Relaxed structures: Ag2O

In Ag2O, every Ag atom was replaced by Li, Na or Cu. Each began in the structure of Ag2O, and the atoms and the lattice relaxed within its symmetry.

Ag2O (Pn-3m), relaxed in PBE+D3 (Quantum ESPRESSO):
{"group": "Pn-3m", "origin": 2, "cell": {"a": 4.803}, "sites": [["Ag", "4c", 0, 0, 0.5], ["O", "2a", 0.25, 0.25, 0.25]]}

Ag2O (Pn-3m), relaxed in RPBE (SIESTA):
{"group": "Pn-3m", "origin": 2, "cell": {"a": 4.915}, "sites": [["Ag", "4c", 0, 0, 0.5], ["O", "2a", 0.25, 0.25, 0.25]]}

Li2O (Pn-3m), unstable to distortion according to a learned potential, relaxed in PBEsol (VASP):
{"group": "Pn-3m", "origin": 2, "cell": {"a": 4.144}, "sites": [["Li", "4c", 0, 0, 0.5], ["O", "2a", 0.25, 0.25, 0.25]]}

Li2O (Pn-3m), unstable to distortion according to a learned potential, relaxed in PBE+D3 (Quantum ESPRESSO):
{"group": "Pn-3m", "origin": 2, "cell": {"a": 4.105}, "sites": [["Li", "4c", 0, 0, 0.5], ["O", "2a", 0.25, 0.25, 0.25]]}

Li2O (Pn-3m), unstable to distortion according to a learned potential, relaxed in r2SCAN (VASP):
{"group": "Pn-3m", "origin": 2, "cell": {"a": 4.146}, "sites": [["Li", "4c", 0, 0, 0.5], ["O", "2a", 0.25, 0.25, 0.25]]}

Li2O (Pn-3m), unstable to distortion according to a learned potential, relaxed in RPBE (SIESTA):
{"group": "Pn-3m", "origin": 2, "cell": {"a": 4.27}, "sites": [["Li", "4c", 0, 0, 0.5], ["O", "2a", 0.25, 0.25, 0.25]]}

Na2O (Pn-3m), unstable to distortion according to a learned potential, relaxed in PBEsol (VASP):
{"group": "Pn-3m", "origin": 2, "cell": {"a": 5.006}, "sites": [["Na", "4c", 0, 0, 0.5], ["O", "2a", 0.25, 0.25, 0.25]]}

Na2O (Pn-3m), unstable to distortion according to a learned potential, relaxed in PBE+D3 (Quantum ESPRESSO):
{"group": "Pn-3m", "origin": 2, "cell": {"a": 5.019}, "sites": [["Na", "4c", 0, 0, 0.5], ["O", "2a", 0.25, 0.25, 0.25]]}

Cu2O (Pn-3m), relaxed in PBE+D3 (Quantum ESPRESSO):
{"group": "Pn-3m", "origin": 2, "cell": {"a": 4.262}, "sites": [["Cu", "4c", 0, 0, 0.5], ["O", "2a", 0.25, 0.25, 0.25]]}

Cu2O (Pn-3m), relaxed in RPBE (SIESTA):
{"group": "Pn-3m", "origin": 2, "cell": {"a": 4.367}, "sites": [["Cu", "4c", 0, 0, 0.5], ["O", "2a", 0.25, 0.25, 0.25]]}

Na2O (Pn-3m), held on the lattice of Ag2O, relaxed in PBEsol (VASP):
{"group": "Pn-3m", "origin": 2, "cell": {"a": 4.703}, "sites": [["Na", "4c", 0, 0, 0.5], ["O", "2a", 0.25, 0.25, 0.25]]}

Na2O (Pn-3m), held on the lattice of Ag2O, relaxed in PBE+D3 (Quantum ESPRESSO):
{"group": "Pn-3m", "origin": 2, "cell": {"a": 4.803}, "sites": [["Na", "4c", 0, 0, 0.5], ["O", "2a", 0.25, 0.25, 0.25]]}

Na2O (Pn-3m), held on the lattice of Ag2O, relaxed in r2SCAN (VASP):
{"group": "Pn-3m", "origin": 2, "cell": {"a": 4.754}, "sites": [["Na", "4c", 0, 0, 0.5], ["O", "2a", 0.25, 0.25, 0.25]]}

Na2O (Pn-3m), held on the lattice of Ag2O, relaxed in RPBE (SIESTA):
{"group": "Pn-3m", "origin": 2, "cell": {"a": 4.915}, "sites": [["Na", "4c", 0, 0, 0.5], ["O", "2a", 0.25, 0.25, 0.25]]}
